Computed properties of Pd8Ge3Si5 (Cm)

This crystal was built from Ni8Ge3Si5 (Cm; itself made from NiSi by substitution) by replacing Ni by Pd.

How was it computed?
VASP relaxed the cell in PBEsol, with PBE PAW potentials (Si, Ge_d, Pd), a 500 eV cutoff, Gaussian smearing of 0.1 eV. A copy was also relaxed with the machine-learned potential PET-OMat-S.

Computing times, on virtual CPUs of a shared server
Method | k-points | One run
PBEsol (VASP) | 5×5×6 | 2 min on 8 CPUs
r2SCAN (VASP) | 5×5×6 | 2.9 min on 16 CPUs
PET-OMat-S | n/a | under 1 s on 1 CPU
One run is the wall time to compute the 16-atom cell from scratch, at fixed geometry with those k-points, plus any analysis of its bands, orbitals and charges, which differs between methods.

The density of states is a broadened average over interpolated bands, and can be 20% or more from the value at the Fermi level itself.

What does the calculation predict?
Formation energy (eV/atom): PBEsol gives −0.571, PET-OMat-S gives −0.485
Volume per atom (Å³): PBEsol gives 15.03, PET-OMat-S gives 15.67
Bulk modulus (GPa): PET-OMat-S gives 134
Density of states within 0.4 eV of E_F (states/eV per atom): PBEsol gives 0.27

It has no band gap in PBEsol.

What is known of its stability?
At 0 K, PET-OMat-S finds no imaginary vibration in a supercell of 32 atoms.

Where are the atoms?
The crystal is monoclinic (Cm). Its primitive cell in extended XYZ format, in Å:
16
Lattice="-3.4964 -0.0031 6.118 3.4964 -0.0031 6.118 0 5.6203 0.0013" pbc="T T T"
Si -1.733 1.015 7.18
Si 0 4.612 8.097
Si -1.753 3.829 5.07
Si 1.733 1.015 7.18
Si 1.753 3.829 5.07
Pd 0 2.794 6.493
Pd -1.715 2.845 8.771
Pd 0 5.571 5.777
Pd 1.805 5.618 3.433
Pd 0 2.763 0.369
Pd 1.715 2.845 8.771
Pd 0 5.568 11.892
Pd -1.805 5.618 3.433
Ge 0 1.81 10.247
Ge 0 4.618 2.021
Ge 0 1.802 4.098